Relaxed structures: Pd3Zn

Biaxial strain was applied to Pd3Zn in the (001) plane. Positive strain is tensile. The atoms and the rest of the lattice relaxed, so that the only stress is the imposed one.

Pd3Zn (Pm-3m), relaxed in r2SCAN-L (VASP):
{"group": "Pm-3m", "cell": {"a": 3.905}, "sites": [["Pd", "3c", 0, 0.5, 0.5], ["Zn", "1a", 0, 0, 0]]}

Pd3Zn (Pm-3m), relaxed in HSE12 (our DFT code):
{"group": "Pm-3m", "cell": {"a": 3.884}, "sites": [["Pd", "3c", 0, 0.5, 0.5], ["Zn", "1a", 0, 0, 0]]}

Pd3Zn (Pm-3m), relaxed in WC (SIESTA):
{"group": "Pm-3m", "cell": {"a": 3.853}, "sites": [["Pd", "3c", 0, 0.5, 0.5], ["Zn", "1a", 0, 0, 0]]}

Pd3Zn (Pm-3m), -1.5% biaxial strain in the (001) plane, relaxed in r2SCAN (our DFT code):
{"group": "P4/mmm", "cell": {"a": 3.814, "c": 3.968}, "sites": [["Pd", "1c", 0.5, 0.5, 0], ["Pd", "2e", 0, 0.5, 0.5], ["Zn", "1a", 0, 0, 0]]}

Pd3Zn (Pm-3m), -1.5% biaxial strain in the (001) plane, relaxed in PBEsol (our DFT code):
{"group": "P4/mmm", "cell": {"a": 3.787, "c": 3.935}, "sites": [["Pd", "1c", 0.5, 0.5, 0], ["Pd", "2e", 0, 0.5, 0.5], ["Zn", "1a", 0, 0, 0]]}

Pd3Zn (Pm-3m), -1.5% biaxial strain in the (001) plane, relaxed in LDA (VASP):
{"group": "P4/mmm", "cell": {"a": 3.755, "c": 3.904}, "sites": [["Pd", "1c", 0.5, 0.5, 0], ["Pd", "2e", 0, 0.5, 0.5], ["Zn", "1a", 0, 0, 0]]}

Pd3Zn (Pm-3m), -1.5% biaxial strain in the (001) plane, relaxed in r2SCAN-L (VASP):
{"group": "P4/mmm", "cell": {"a": 3.846, "c": 3.997}, "sites": [["Pd", "1c", 0.5, 0.5, 0], ["Pd", "2e", 0, 0.5, 0.5], ["Zn", "1a", 0, 0, 0]]}

Pd3Zn (Pm-3m), -1.5% biaxial strain in the (001) plane, relaxed in HSE06 (our DFT code):
{"group": "P4/mmm", "cell": {"a": 3.827, "c": 4.01}, "sites": [["Pd", "1c", 0.5, 0.5, 0], ["Pd", "2e", 0, 0.5, 0.5], ["Zn", "1a", 0, 0, 0]]}

Pd3Zn (Pm-3m), -1.5% biaxial strain in the (001) plane, relaxed in HSE12 (our DFT code):
{"group": "P4/mmm", "cell": {"a": 3.826, "c": 4.021}, "sites": [["Pd", "1c", 0.5, 0.5, 0], ["Pd", "2e", 0, 0.5, 0.5], ["Zn", "1a", 0, 0, 0]]}

Pd3Zn (Pm-3m), -1.5% biaxial strain in the (001) plane, relaxed in WC (SIESTA):
{"group": "P4/mmm", "cell": {"a": 3.796, "c": 3.944}, "sites": [["Pd", "1c", 0.5, 0.5, 0], ["Pd", "2e", 0, 0.5, 0.5], ["Zn", "1a", 0, 0, 0]]}

Pd3Zn (Pm-3m), -0.75% biaxial strain in the (001) plane, relaxed in r2SCAN (our DFT code):
{"group": "P4/mmm", "cell": {"a": 3.843, "c": 3.92}, "sites": [["Pd", "1c", 0.5, 0.5, 0], ["Pd", "2e", 0, 0.5, 0.5], ["Zn", "1a", 0, 0, 0]]}

Pd3Zn (Pm-3m), -0.75% biaxial strain in the (001) plane, relaxed in PBEsol (our DFT code):
{"group": "P4/mmm", "cell": {"a": 3.816, "c": 3.89}, "sites": [["Pd", "1c", 0.5, 0.5, 0], ["Pd", "2e", 0, 0.5, 0.5], ["Zn", "1a", 0, 0, 0]]}

Pd3Zn (Pm-3m), -0.75% biaxial strain in the (001) plane, relaxed in LDA (VASP):
{"group": "P4/mmm", "cell": {"a": 3.783, "c": 3.858}, "sites": [["Pd", "1c", 0.5, 0.5, 0], ["Pd", "2e", 0, 0.5, 0.5], ["Zn", "1a", 0, 0, 0]]}

Pd3Zn (Pm-3m), -0.75% biaxial strain in the (001) plane, relaxed in r2SCAN-L (VASP):
{"group": "P4/mmm", "cell": {"a": 3.875, "c": 3.952}, "sites": [["Pd", "1c", 0.5, 0.5, 0], ["Pd", "2e", 0, 0.5, 0.5], ["Zn", "1a", 0, 0, 0]]}

Pd3Zn (Pm-3m), -0.75% biaxial strain in the (001) plane, relaxed in HSE06 (our DFT code):
{"group": "P4/mmm", "cell": {"a": 3.856, "c": 3.957}, "sites": [["Pd", "1c", 0.5, 0.5, 0], ["Pd", "2e", 0, 0.5, 0.5], ["Zn", "1a", 0, 0, 0]]}

Pd3Zn (Pm-3m), -0.75% biaxial strain in the (001) plane, relaxed in HSE12 (our DFT code):
{"group": "P4/mmm", "cell": {"a": 3.855, "c": 3.971}, "sites": [["Pd", "1c", 0.5, 0.5, 0], ["Pd", "2e", 0, 0.5, 0.5], ["Zn", "1a", 0, 0, 0]]}

Pd3Zn (Pm-3m), -0.75% biaxial strain in the (001) plane, relaxed in WC (SIESTA):
{"group": "P4/mmm", "cell": {"a": 3.825, "c": 3.899}, "sites": [["Pd", "1c", 0.5, 0.5, 0], ["Pd", "2e", 0, 0.5, 0.5], ["Zn", "1a", 0, 0, 0]]}

Pd3Zn (Pm-3m), +0.75% biaxial strain in the (001) plane, relaxed in r2SCAN (our DFT code):
{"group": "P4/mmm", "cell": {"a": 3.901, "c": 3.823}, "sites": [["Pd", "1c", 0.5, 0.5, 0], ["Pd", "2e", 0, 0.5, 0.5], ["Zn", "1a", 0, 0, 0]]}

Pd3Zn (Pm-3m), +0.75% biaxial strain in the (001) plane, relaxed in PBEsol (our DFT code):
{"group": "P4/mmm", "cell": {"a": 3.873, "c": 3.799}, "sites": [["Pd", "1c", 0.5, 0.5, 0], ["Pd", "2e", 0, 0.5, 0.5], ["Zn", "1a", 0, 0, 0]]}

Pd3Zn (Pm-3m), +0.75% biaxial strain in the (001) plane, relaxed in LDA (VASP):
{"group": "P4/mmm", "cell": {"a": 3.841, "c": 3.766}, "sites": [["Pd", "1c", 0.5, 0.5, 0], ["Pd", "2e", 0, 0.5, 0.5], ["Zn", "1a", 0, 0, 0]]}

Pd3Zn (Pm-3m), +0.75% biaxial strain in the (001) plane, relaxed in r2SCAN-L (VASP):
{"group": "P4/mmm", "cell": {"a": 3.934, "c": 3.855}, "sites": [["Pd", "1c", 0.5, 0.5, 0], ["Pd", "2e", 0, 0.5, 0.5], ["Zn", "1a", 0, 0, 0]]}

Pd3Zn (Pm-3m), +0.75% biaxial strain in the (001) plane, relaxed in HSE06 (our DFT code):
{"group": "P4/mmm", "cell": {"a": 3.914, "c": 3.821}, "sites": [["Pd", "1c", 0.5, 0.5, 0], ["Pd", "2e", 0, 0.5, 0.5], ["Zn", "1a", 0, 0, 0]]}

Pd3Zn (Pm-3m), +0.75% biaxial strain in the (001) plane, relaxed in HSE12 (our DFT code):
{"group": "P4/mmm", "cell": {"a": 3.913, "c": 3.81}, "sites": [["Pd", "1c", 0.5, 0.5, 0], ["Pd", "2e", 0, 0.5, 0.5], ["Zn", "1a", 0, 0, 0]]}

Pd3Zn (Pm-3m), +0.75% biaxial strain in the (001) plane, relaxed in WC (SIESTA):
{"group": "P4/mmm", "cell": {"a": 3.882, "c": 3.804}, "sites": [["Pd", "1c", 0.5, 0.5, 0], ["Pd", "2e", 0, 0.5, 0.5], ["Zn", "1a", 0, 0, 0]]}

Pd3Zn (Pm-3m), +1.5% biaxial strain in the (001) plane, relaxed in r2SCAN (our DFT code):
{"group": "P4/mmm", "cell": {"a": 3.93, "c": 3.772}, "sites": [["Pd", "1c", 0.5, 0.5, 0], ["Pd", "2e", 0, 0.5, 0.5], ["Zn", "1a", 0, 0, 0]]}

Pd3Zn (Pm-3m), +1.5% biaxial strain in the (001) plane, relaxed in PBEsol (our DFT code):
{"group": "P4/mmm", "cell": {"a": 3.902, "c": 3.751}, "sites": [["Pd", "1c", 0.5, 0.5, 0], ["Pd", "2e", 0, 0.5, 0.5], ["Zn", "1a", 0, 0, 0]]}

Pd3Zn (Pm-3m), +1.5% biaxial strain in the (001) plane, relaxed in LDA (VASP):
{"group": "P4/mmm", "cell": {"a": 3.869, "c": 3.718}, "sites": [["Pd", "1c", 0.5, 0.5, 0], ["Pd", "2e", 0, 0.5, 0.5], ["Zn", "1a", 0, 0, 0]]}

Pd3Zn (Pm-3m), +1.5% biaxial strain in the (001) plane, relaxed in r2SCAN-L (VASP):
{"group": "P4/mmm", "cell": {"a": 3.963, "c": 3.802}, "sites": [["Pd", "1c", 0.5, 0.5, 0], ["Pd", "2e", 0, 0.5, 0.5], ["Zn", "1a", 0, 0, 0]]}

Pd3Zn (Pm-3m), +1.5% biaxial strain in the (001) plane, relaxed in HSE06 (our DFT code):
{"group": "P4/mmm", "cell": {"a": 3.943, "c": 3.767}, "sites": [["Pd", "1c", 0.5, 0.5, 0], ["Pd", "2e", 0, 0.5, 0.5], ["Zn", "1a", 0, 0, 0]]}

Pd3Zn (Pm-3m), +1.5% biaxial strain in the (001) plane, relaxed in HSE12 (our DFT code):
{"group": "P4/mmm", "cell": {"a": 3.943, "c": 3.758}, "sites": [["Pd", "1c", 0.5, 0.5, 0], ["Pd", "2e", 0, 0.5, 0.5], ["Zn", "1a", 0, 0, 0]]}

Pd3Zn (Pm-3m), +1.5% biaxial strain in the (001) plane, relaxed in WC (SIESTA):
{"group": "P4/mmm", "cell": {"a": 3.911, "c": 3.755}, "sites": [["Pd", "1c", 0.5, 0.5, 0], ["Pd", "2e", 0, 0.5, 0.5], ["Zn", "1a", 0, 0, 0]]}

Pd3Zn (Pm-3m), +1.5% biaxial strain in the (001) plane, other dimensions held, relaxed in r2SCAN (our DFT code):
{"group": "P4/mmm", "cell": {"a": 3.93, "c": 3.872}, "sites": [["Pd", "1c", 0.5, 0.5, 0], ["Pd", "2e", 0, 0.5, 0.5], ["Zn", "1a", 0, 0, 0]]}

Pd3Zn (Pm-3m), +1.5% biaxial strain in the (001) plane, other dimensions held, relaxed in PBEsol (our DFT code):
{"group": "P4/mmm", "cell": {"a": 3.902, "c": 3.845}, "sites": [["Pd", "1c", 0.5, 0.5, 0], ["Pd", "2e", 0, 0.5, 0.5], ["Zn", "1a", 0, 0, 0]]}

Pd3Zn (Pm-3m), +1.5% biaxial strain in the (001) plane, other dimensions held, relaxed in LDA (VASP):
{"group": "P4/mmm", "cell": {"a": 3.869, "c": 3.812}, "sites": [["Pd", "1c", 0.5, 0.5, 0], ["Pd", "2e", 0, 0.5, 0.5], ["Zn", "1a", 0, 0, 0]]}

Pd3Zn (Pm-3m), +1.5% biaxial strain in the (001) plane, other dimensions held, relaxed in r2SCAN-L (VASP):
{"group": "P4/mmm", "cell": {"a": 3.963, "c": 3.905}, "sites": [["Pd", "1c", 0.5, 0.5, 0], ["Pd", "2e", 0, 0.5, 0.5], ["Zn", "1a", 0, 0, 0]]}

Pd3Zn (Pm-3m), +1.5% biaxial strain in the (001) plane, other dimensions held, relaxed in HSE06 (our DFT code):
{"group": "P4/mmm", "cell": {"a": 3.943, "c": 3.885}, "sites": [["Pd", "1c", 0.5, 0.5, 0], ["Pd", "2e", 0, 0.5, 0.5], ["Zn", "1a", 0, 0, 0]]}

Pd3Zn (Pm-3m), +1.5% biaxial strain in the (001) plane, other dimensions held, relaxed in HSE12 (our DFT code):
{"group": "P4/mmm", "cell": {"a": 3.943, "c": 3.884}, "sites": [["Pd", "1c", 0.5, 0.5, 0], ["Pd", "2e", 0, 0.5, 0.5], ["Zn", "1a", 0, 0, 0]]}

Pd3Zn (Pm-3m), +1.5% biaxial strain in the (001) plane, other dimensions held, relaxed in WC (SIESTA):
{"group": "P4/mmm", "cell": {"a": 3.911, "c": 3.853}, "sites": [["Pd", "1c", 0.5, 0.5, 0], ["Pd", "2e", 0, 0.5, 0.5], ["Zn", "1a", 0, 0, 0]]}
